Relaxed structures: C10H6S2

In C10H6S2 at 0.5 GPa, every S atom was replaced by O, Se or Te. Each began in the structure of C10H6S2, and the atoms and the lattice relaxed at 0.5 GPa within its symmetry.

C10H6S2 (P-1), at 0.5 GPa, relaxed in r2SCAN+D3(BJ)-ATM (our DFT code):
{"group": "P-1", "cell": {"a": 5.677, "b": 7.445, "c": 9.484, "alpha": 99.0, "beta": 100.22, "gamma": 91.52}, "sites": [["C", "2i", 0.0767, 0.3448, 0.646], ["C", "2i", 0.1019, 0.5171, 0.1447], ["C", "2i", 0.129, 0.4159, 0.897], ["C", "2i", 0.2255, 0.3372, 0.7734], ["C", "2i", 0.2313, 0.434, 0.0442], ["C", "2i", 0.2693, 0.9054, 0.9723], ["C", "2i", 0.2714, 0.0074, 0.2416], ["C", "2i", 0.3696, 0.9938, 0.1117], ["C", "2i", 0.4, 0.9134, 0.8631], ["C", "2i", 0.4186, 0.1057, 0.358], ["H", "2i", 0.0954, 0.8334, 0.9515], ["H", "2i", 0.099, 0.9461, 0.2468], ["H", "2i", 0.1061, 0.2984, 0.5374], ["H", "2i", 0.3903, 0.1356, 0.4685], ["H", "2i", 0.3986, 0.2786, 0.7805], ["H", "2i", 0.406, 0.3837, 0.0774], ["S", "2i", 0.1877, 0.5532, 0.3327], ["S", "2i", 0.3167, 0.814, 0.6821]]}

C10H6O2 (P-1), at 0.5 GPa, relaxed in HSE06+D3 (VASP):
{"group": "P-1", "cell": {"a": 5.734, "b": 7.192, "c": 8.85, "alpha": 103.95, "beta": 98.94, "gamma": 91.71}, "sites": [["C", "2i", 0.0441, 0.3359, 0.6291], ["C", "2i", 0.0899, 0.5316, 0.1541], ["C", "2i", 0.1353, 0.4067, 0.8918], ["C", "2i", 0.2162, 0.3202, 0.7469], ["C", "2i", 0.2311, 0.439, 0.0513], ["C", "2i", 0.2661, 0.9029, 0.9718], ["C", "2i", 0.3019, 0.0509, 0.2747], ["C", "2i", 0.3727, 0.0065, 0.1219], ["C", "2i", 0.3995, 0.901, 0.8551], ["C", "2i", 0.482, 0.1629, 0.3745], ["H", "2i", 0.0272, 0.2945, 0.5023], ["H", "2i", 0.0925, 0.8292, 0.9485], ["H", "2i", 0.1377, 0.005, 0.3042], ["H", "2i", 0.3816, 0.2558, 0.7345], ["H", "2i", 0.403, 0.3944, 0.0913], ["H", "2i", 0.4915, 0.768, 0.5014], ["O", "2i", 0.1444, 0.5755, 0.3151], ["O", "2i", 0.3341, 0.8059, 0.6999]]}

C10H6O2 (P-1), at 0.5 GPa, relaxed in rVV10 (our DFT code):
{"group": "P-1", "cell": {"a": 5.704, "b": 7.022, "c": 8.776, "alpha": 103.31, "beta": 98.67, "gamma": 92.02}, "sites": [["C", "2i", 0.0501, 0.3314, 0.6248], ["C", "2i", 0.0901, 0.5344, 0.1561], ["C", "2i", 0.1397, 0.4059, 0.8911], ["C", "2i", 0.224, 0.3186, 0.7457], ["C", "2i", 0.2356, 0.4414, 0.0532], ["C", "2i", 0.2608, 0.9037, 0.9715], ["C", "2i", 0.2961, 0.0541, 0.2777], ["C", "2i", 0.3692, 0.0079, 0.1237], ["C", "2i", 0.3977, 0.9005, 0.8535], ["C", "2i", 0.4796, 0.1669, 0.3794], ["H", "2i", 0.0343, 0.2895, 0.4967], ["H", "2i", 0.0833, 0.8309, 0.9478], ["H", "2i", 0.1281, 0.0089, 0.3073], ["H", "2i", 0.3932, 0.2556, 0.7345], ["H", "2i", 0.4106, 0.3991, 0.0949], ["H", "2i", 0.4933, 0.7621, 0.4954], ["O", "2i", 0.1451, 0.5802, 0.3203], ["O", "2i", 0.3301, 0.8028, 0.6957]]}

C10H6O2 (P-1), at 0.5 GPa, relaxed in r2SCAN+D3(BJ) (our DFT code):
{"group": "P-1", "cell": {"a": 5.698, "b": 7.0, "c": 8.838, "alpha": 104.3, "beta": 98.78, "gamma": 91.61}, "sites": [["C", "2i", 0.0487, 0.33, 0.6278], ["C", "2i", 0.0904, 0.5358, 0.1546], ["C", "2i", 0.1392, 0.4053, 0.8916], ["C", "2i", 0.223, 0.3177, 0.7467], ["C", "2i", 0.2354, 0.442, 0.0521], ["C", "2i", 0.2619, 0.9035, 0.9686], ["C", "2i", 0.2945, 0.0507, 0.2733], ["C", "2i", 0.3685, 0.0062, 0.121], ["C", "2i", 0.3996, 0.9021, 0.8532], ["C", "2i", 0.4768, 0.1623, 0.3762], ["H", "2i", 0.0323, 0.2872, 0.5008], ["H", "2i", 0.0857, 0.8305, 0.9431], ["H", "2i", 0.1271, 0.0053, 0.301], ["H", "2i", 0.3917, 0.2549, 0.7347], ["H", "2i", 0.4099, 0.3998, 0.0928], ["H", "2i", 0.4972, 0.7683, 0.499], ["O", "2i", 0.1446, 0.5824, 0.3166], ["O", "2i", 0.3346, 0.8068, 0.6964]]}

C10H6O2 (P-1), at 0.5 GPa, relaxed in r2SCAN+D3(BJ)-ATM (our DFT code):
{"group": "P-1", "cell": {"a": 5.703, "b": 7.053, "c": 8.826, "alpha": 103.79, "beta": 98.81, "gamma": 91.63}, "sites": [["C", "2i", 0.0489, 0.3318, 0.6286], ["C", "2i", 0.0899, 0.5348, 0.1546], ["C", "2i", 0.1391, 0.4061, 0.8922], ["C", "2i", 0.2228, 0.3191, 0.7477], ["C", "2i", 0.2349, 0.4418, 0.0527], ["C", "2i", 0.2626, 0.9038, 0.9702], ["C", "2i", 0.2968, 0.051, 0.2741], ["C", "2i", 0.3696, 0.0065, 0.1217], ["C", "2i", 0.3992, 0.9021, 0.8541], ["C", "2i", 0.479, 0.1622, 0.3757], ["H", "2i", 0.0328, 0.2896, 0.5017], ["H", "2i", 0.0869, 0.8309, 0.9457], ["H", "2i", 0.1302, 0.0058, 0.3029], ["H", "2i", 0.3912, 0.2564, 0.7361], ["H", "2i", 0.409, 0.3995, 0.0938], ["H", "2i", 0.4945, 0.7689, 0.4998], ["O", "2i", 0.144, 0.5808, 0.3165], ["O", "2i", 0.3335, 0.8071, 0.6979]]}

C10H6Se2 (P-1), at 0.5 GPa, relaxed in r2SCAN+D3(BJ)-ATM (our DFT code):
{"group": "P-1", "cell": {"a": 5.615, "b": 7.597, "c": 9.887, "alpha": 100.6, "beta": 100.44, "gamma": 90.66}, "sites": [["C", "2i", 0.0996, 0.3544, 0.6531], ["C", "2i", 0.1013, 0.5078, 0.1387], ["C", "2i", 0.1294, 0.4204, 0.8974], ["C", "2i", 0.2304, 0.429, 0.0388], ["C", "2i", 0.2348, 0.3454, 0.7792], ["C", "2i", 0.2537, 0.9797, 0.2227], ["C", "2i", 0.2708, 0.9045, 0.9645], ["C", "2i", 0.3653, 0.9826, 0.1037], ["C", "2i", 0.3823, 0.0665, 0.3463], ["C", "2i", 0.4051, 0.9232, 0.8635], ["H", "2i", 0.079, 0.9128, 0.2142], ["H", "2i", 0.0969, 0.8315, 0.9385], ["H", "2i", 0.145, 0.3088, 0.5514], ["H", "2i", 0.332, 0.0797, 0.4478], ["H", "2i", 0.4053, 0.3741, 0.0675], ["H", "2i", 0.4099, 0.286, 0.7903], ["Se", "2i", 0.195, 0.5353, 0.3349], ["Se", "2i", 0.3208, 0.831, 0.6698]]}

C10H6Te2 (P-1), at 0.5 GPa, relaxed in HSE06+D3 (VASP):
{"group": "P-1", "cell": {"a": 5.717, "b": 7.946, "c": 10.294, "alpha": 97.91, "beta": 102.51, "gamma": 90.74}, "sites": [["C", "2i", 0.1016, 0.5057, 0.1354], ["C", "2i", 0.1144, 0.3453, 0.6717], ["C", "2i", 0.1232, 0.422, 0.9053], ["C", "2i", 0.2233, 0.429, 0.0425], ["C", "2i", 0.2325, 0.3445, 0.7997], ["C", "2i", 0.2569, 0.9726, 0.2099], ["C", "2i", 0.2796, 0.9053, 0.9678], ["C", "2i", 0.3669, 0.0519, 0.3323], ["C", "2i", 0.372, 0.9825, 0.0997], ["C", "2i", 0.4059, 0.9234, 0.87], ["H", "2i", 0.0862, 0.9031, 0.1936], ["H", "2i", 0.1109, 0.8321, 0.9446], ["H", "2i", 0.1779, 0.2921, 0.5839], ["H", "2i", 0.2986, 0.0541, 0.4225], ["H", "2i", 0.3949, 0.3736, 0.0738], ["H", "2i", 0.4047, 0.2873, 0.8239], ["Te", "2i", 0.2069, 0.5344, 0.3438], ["Te", "2i", 0.3111, 0.8268, 0.6668]]}

C10H6Te2 (P-1), at 0.5 GPa, relaxed in rVV10 (our DFT code):
{"group": "P-1", "cell": {"a": 5.647, "b": 7.795, "c": 10.313, "alpha": 97.81, "beta": 102.54, "gamma": 90.51}, "sites": [["C", "2i", 0.1041, 0.5031, 0.1357], ["C", "2i", 0.1186, 0.3465, 0.6685], ["C", "2i", 0.1264, 0.4226, 0.9038], ["C", "2i", 0.229, 0.4272, 0.0418], ["C", "2i", 0.2386, 0.3457, 0.7976], ["C", "2i", 0.2533, 0.9692, 0.2109], ["C", "2i", 0.2731, 0.906, 0.967], ["C", "2i", 0.3665, 0.0457, 0.3353], ["C", "2i", 0.3701, 0.981, 0.1006], ["C", "2i", 0.4011, 0.9257, 0.8687], ["H", "2i", 0.0776, 0.9003, 0.1933], ["H", "2i", 0.0995, 0.8333, 0.9433], ["H", "2i", 0.1846, 0.294, 0.5803], ["H", "2i", 0.2966, 0.0467, 0.4258], ["H", "2i", 0.4046, 0.3706, 0.0725], ["H", "2i", 0.4157, 0.2887, 0.8219], ["Te", "2i", 0.2145, 0.5291, 0.3476], ["Te", "2i", 0.2979, 0.8322, 0.6611]]}

C10H6Te2 (P-1), at 0.5 GPa, relaxed in r2SCAN+D3(BJ) (our DFT code):
{"group": "P-1", "cell": {"a": 5.659, "b": 7.787, "c": 10.23, "alpha": 96.9, "beta": 102.54, "gamma": 90.77}, "sites": [["C", "2i", 0.1046, 0.5063, 0.1362], ["C", "2i", 0.1151, 0.3439, 0.6704], ["C", "2i", 0.1255, 0.4221, 0.9051], ["C", "2i", 0.2285, 0.4298, 0.0434], ["C", "2i", 0.2362, 0.3448, 0.7996], ["C", "2i", 0.2557, 0.9742, 0.2124], ["C", "2i", 0.2737, 0.9078, 0.9688], ["C", "2i", 0.3703, 0.0517, 0.3354], ["C", "2i", 0.3709, 0.9835, 0.1012], ["C", "2i", 0.4008, 0.9251, 0.8697], ["H", "2i", 0.0814, 0.9064, 0.1969], ["H", "2i", 0.1009, 0.8366, 0.9467], ["H", "2i", 0.1798, 0.2909, 0.5828], ["H", "2i", 0.3022, 0.0542, 0.4264], ["H", "2i", 0.4036, 0.3752, 0.0751], ["H", "2i", 0.4121, 0.2887, 0.8244], ["Te", "2i", 0.2134, 0.5357, 0.3466], ["Te", "2i", 0.2991, 0.8305, 0.6651]]}

C10H6Te2 (P-1), at 0.5 GPa, relaxed in r2SCAN+D3(BJ)-ATM (our DFT code):
{"group": "P-1", "cell": {"a": 5.677, "b": 7.825, "c": 10.256, "alpha": 96.96, "beta": 102.69, "gamma": 90.78}, "sites": [["C", "2i", 0.1045, 0.5062, 0.136], ["C", "2i", 0.1144, 0.3445, 0.6712], ["C", "2i", 0.1249, 0.4222, 0.9054], ["C", "2i", 0.2277, 0.4299, 0.0435], ["C", "2i", 0.2352, 0.3452, 0.8003], ["C", "2i", 0.2568, 0.9738, 0.2117], ["C", "2i", 0.2747, 0.9075, 0.9686], ["C", "2i", 0.3709, 0.0514, 0.3345], ["C", "2i", 0.3715, 0.9833, 0.1009], ["C", "2i", 0.4013, 0.925, 0.8699], ["H", "2i", 0.0833, 0.9057, 0.196], ["H", "2i", 0.1027, 0.8361, 0.9463], ["H", "2i", 0.1789, 0.2918, 0.5838], ["H", "2i", 0.3031, 0.0538, 0.4252], ["H", "2i", 0.4022, 0.3755, 0.0754], ["H", "2i", 0.4105, 0.2893, 0.8253], ["Te", "2i", 0.2131, 0.5356, 0.346], ["Te", "2i", 0.3, 0.8303, 0.6656]]}
